Relaxed structures: CoPtCu

Films of CoPtCu with (100) faces were cut to different thicknesses. Each has the bulk's composition, and bare surfaces. The in-plane lattice was held at the bulk's, and all atoms relaxed.

CoPtCu (I4mm), spin-polarized, relaxed in r2SCAN:
{"group": "I4mm", "cell": {"a": 2.692, "c": 10.597}, "sites": [["Co", "2a", 0, 0, 0.6627], ["Cu", "2a", 0, 0, 0.0057], ["Pt", "2a", 0, 0, 0.3316]]}

The (100) surface of CoPtCu (I4mm), 4.0 Å film, spin-polarized, relaxed in PBEsol:
9
Lattice="10.4772 0 0 0 2.6706 0 0 0 15.6706" pbc="T T F"
Pt 8.569 1.335 6.27
Cu 5.518 1.335 6.616
Co 1.608 1.335 6.795
Pt 3.601 0 7.835
Co 7.202 0 7.835
Cu 10.193 0 7.835
Co 1.608 1.335 8.875
Cu 5.518 1.335 9.055
Pt 8.569 1.335 9.4

The (100) surface of CoPtCu (I4mm), 4.0 Å film, spin-polarized, relaxed in r2SCAN:
9
Lattice="10.5971 0 0 0 2.6921 0 0 0 15.6706" pbc="T T F"
Pt 8.65 1.346 6.215
Cu 5.581 1.346 6.624
Co 1.632 1.346 6.751
Pt 3.631 0 7.835
Co 7.327 0 7.835
Cu 10.301 0 7.835
Co 1.632 1.346 8.919
Cu 5.581 1.346 9.047
Pt 8.65 1.346 9.456

The (100) surface of CoPtCu (I4mm), 5.3 Å film, spin-polarized, relaxed in PBEsol:
12
Lattice="10.4772 0 0 0 2.6706 0 0 0 17.0058" pbc="T T F"
Co 1.482 1.335 6.618
Pt 8.455 1.335 6.597
Cu 5.762 1.335 6.681
Pt 3.576 0 7.185
Cu 10.257 0 7.902
Co 7.139 0 8.254
Co 1.9 1.335 8.752
Cu 5.018 1.335 9.104
Pt 8.815 1.335 9.82
Cu 0.523 0 10.325
Pt 3.216 0 10.409
Co 6.72 0 10.388

The (100) surface of CoPtCu (I4mm), 5.3 Å film, spin-polarized, relaxed in r2SCAN:
12
Lattice="10.5971 0 0 0 2.6921 0 0 0 17.0058" pbc="T T F"
Co 1.553 1.346 6.569
Pt 8.495 1.346 6.572
Cu 5.821 1.346 6.687
Pt 3.641 0 7.146
Cu 10.361 0 7.838
Co 7.218 0 8.252
Co 1.92 1.346 8.754
Cu 5.062 1.346 9.168
Pt 8.94 1.346 9.86
Cu 0.523 0 10.319
Pt 3.197 0 10.434
Co 6.851 0 10.437

The (100) surface of CoPtCu (I4mm), 6.7 Å film, spin-polarized, relaxed in PBEsol:
15
Lattice="10.4772 0 0 0 2.6706 0 0 0 18.3411" pbc="T T F"
Cu 5.714 1.335 6.219
Pt 8.372 1.335 6.565
Co 1.725 1.335 6.976
Pt 3.794 0 7.309
Cu 10.38 0 7.84
Co 6.686 0 7.976
Co 2.185 1.335 9.171
Cu 4.977 1.335 9.171
Pt 8.551 1.335 9.171
Co 6.686 0 10.366
Cu 10.38 0 10.501
Pt 3.794 0 11.032
Co 1.725 1.335 11.365
Pt 8.372 1.335 11.777
Cu 5.714 1.335 12.122

The (100) surface of CoPtCu (I4mm), 6.7 Å film, spin-polarized, relaxed in r2SCAN:
15
Lattice="10.5971 0 0 0 2.6921 0 0 0 18.3411" pbc="T T F"
Cu 5.735 1.346 6.325
Pt 8.488 1.346 6.547
Co 1.763 1.346 6.871
Pt 3.79 0 7.361
Cu 10.535 0 7.8
Co 6.84 0 8.001
Co 1.95 1.346 9.171
Cu 5.068 1.346 9.171
Pt 8.754 1.346 9.171
Co 6.84 0 10.34
Cu 10.535 0 10.541
Pt 3.79 0 10.981
Co 1.763 1.346 11.471
Pt 8.488 1.346 11.794
Cu 5.735 1.346 12.016
